Hexagonal Ca3VAl5 from first principles

The starting structure is that of CaAlSi (P63/mmc), with the Al on one of its sites replaced by V, and Si replaced by Al.

Method
VASP relaxed the atoms and the lattice in PBE, with PBE PAW potentials (Al, Ca_pv, V_pv), a 520 eV cutoff, Gaussian smearing of 0.1 eV and 7×7×1 k-points along the computed cell's own vectors. The spins are collinear and spin–orbit coupling is left out, so no moment has an orbital part. An atom's moment is the part within a sphere round it, so the atoms' moments needn't add up to the cell's. In a test, such moments on V to Ni lay typically 0.2 to 0.4 μB from measured ordered moments. In a test, a search of spin orders like the one below ended with antiparallel spins for three in four known antiferromagnets, and with parallel ones for seven in eight ferromagnets.

Computing times, on virtual CPUs of a shared server
Method | k-points | Work | Runs | Total CPU time
PBE (VASP) | 7×7×1 | 1 cell of 18 atoms, relaxed | 7 | 61 min
A total includes any relaxation, mostly from another method's geometry, and further runs for band edges, spin states, other properties or references, whose cells and meshes can differ.

A machine-learned potential finds that the relaxed structure, once disturbed, distorts and gains about 60 meV per atom or more. The atoms moved far, or the cell changed much in shape, as it relaxed. So its bonds may not be those of the starting structure. The PBE formation energy is against the pure elements, each relaxed by the same method, and has no fitted corrections. In a test on known compounds, such values lay typically 0.05 eV per atom from measured enthalpies, and over 0.18 in one case of ten. It doesn't show whether the crystal is stable against other compounds.

Structure
The crystal is hexagonal (P63/mmc). Its 18-atom cell in JSON:
{"lattice_angstrom": [[4.6783, 0.0, 0.0], [-2.3392, 4.0516, 0.0], [0.0, 0.0, 21.5257]], "species": ["Al", "Al", "Al", "Al", "Al", "Al", "Al", "Al", "Al", "Al", "Ca", "Ca", "Ca", "Ca", "Ca", "Ca", "V", "V"], "fractional": [[0.6667, 0.3333, 0.9093], [0.6667, 0.3333, 0.5907], [0.3333, 0.6667, 0.4093], [0.3333, 0.6667, 0.0907], [0.6667, 0.3333, 0.0831], [0.6667, 0.3333, 0.4169], [0.6667, 0.3333, 0.25], [0.3333, 0.6667, 0.75], [0.3333, 0.6667, 0.5831], [0.3333, 0.6667, 0.9169], [0.0, 0.0, 0.8312], [0.0, 0.0, 0.3312], [0.0, 0.0, 0.6688], [0.0, 0.0, 0.5], [0.0, 0.0, 0.1688], [0.0, 0.0, 0.0], [0.6667, 0.3333, 0.75], [0.3333, 0.6667, 0.25]]}

Spin moments in μB, in the same order of atoms:
PBE: −0.01 −0.01 0.01 0.01 0.00 0.00 0.05 −0.05 0.00 0.00 0.00 0.00 0.00 0.00 0.00 0.00 2.35 −2.35

Results
Net spin moment of the 18-atom cell: PBE gives 0.00 μB
Formation energy: PBE gives −0.068 eV/atom
Volume: PBE gives 22.67 Å³ per atom

In PBE the state given has antiparallel spins that cancel, and no gap or one of under 0.1 eV. Its spins started with sizes of 2.5 μB on V. The crystal was first relaxed from a start with parallel spins, and one other pattern of signs was then tried at that geometry. That lay 31 meV per atom of V below the first state, so it was relaxed in its turn and is the one given. The first had parallel spins, with a net moment of 4.58 μB for this cell. An order that wasn't tried may lie lower. The relaxation kept the symmetry of the atoms and their starting spins. Any distortions of under 0.02 Å were then averaged out.